Computed properties of RbK4F5 (C2/m)

The starting structure is a calculated one from the Alexandria database (agm006087721).

We optimised the atoms and lattice with plane-wave HSE06 in our DFT code, keeping the symmetry. We then ran MS0 (VASP) on the result. For comparison we relaxed it with r2SCAN (our DFT code) and the machine-learned potential SevenNet-l3i5.

Computing times, on virtual CPUs of a shared AMD EPYC server
Method | k-points | One run
HSE06 (our DFT code) | 6×6×6 | 60 s on 6 CPUs
HSE06 (VASP) | 4×4×4 | not given
r2SCAN (our DFT code) | 6×6×6 | 72 s on 1 CPU
MS0 (VASP) | 6×6×6 | not given
r2SCAN+D4 (our DFT code) | 6×6×6 | 44 s on 1 CPU
HISS (our DFT code) | 4×4×4 | 52 s on 2 CPUs
SevenNet-l3i5 | n/a | under 1 s on 1 CPU
One run is the wall time to compute the 10-atom cell from scratch, at fixed geometry with those k-points, plus any analysis of its bands, orbitals and charges, which differs between methods. Semilocal runs correct the energies, forces and stresses of HSE06 (VASP) and HISS (our DFT code) for a coarse k-mesh, and a single run's time leaves them out.

MS0 is the first meta-GGA “made simple”. MS0 typically makes a semiconductor's gap 0.6 eV too narrow.

The crystal is monoclinic (C2/m). Its primitive cell in extended XYZ format, in Å:
10
Lattice="0 -3.841 0 -6.3752 1.9205 -0.0003 -1.7358 1.9205 -8.203" pbc="T T T"
F -4.055 1.921 -4.102
F -6.948 0 -5.683
F -1.163 0 -2.52
F -3.565 0 -7.334
F -4.546 0 -0.87
K -2.884 -1.921 -1.667
K -5.227 1.921 -6.537
K -5.778 0 -3.303
K -2.333 0 -4.9
Rb 0 0 0

K has 6 F at 2.65 to 2.75 Å; Rb has 6 F at 2.78 to 2.79 Å.

At 0 K, PBEsol in our DFT code finds no imaginary vibration at the zone centre.

Property | Method and value
Band gap (eV) | HSE06 gives 7.97, r2SCAN gives 6.79, MS0 gives 6.66
Formation energy (eV/atom) | HSE06 gives −2.775, r2SCAN gives −2.912, SevenNet-l3i5 gives −2.760
Volume per atom (Å³) | HSE06 gives 20.09, r2SCAN gives 19.50, SevenNet-l3i5 gives 20.59
Bulk modulus (GPa) | SevenNet-l3i5 gives 28
Harmonic-mean electron mass (m_e) | r2SCAN gives 0.529
Shear modulus (GPa) | SevenNet-l3i5 gives 16
Debye temperature from elasticity (K) | SevenNet-l3i5 gives 289

In HSE06 the gap is direct; the valence edge is mainly F p; the conduction edge is mainly K s and F s.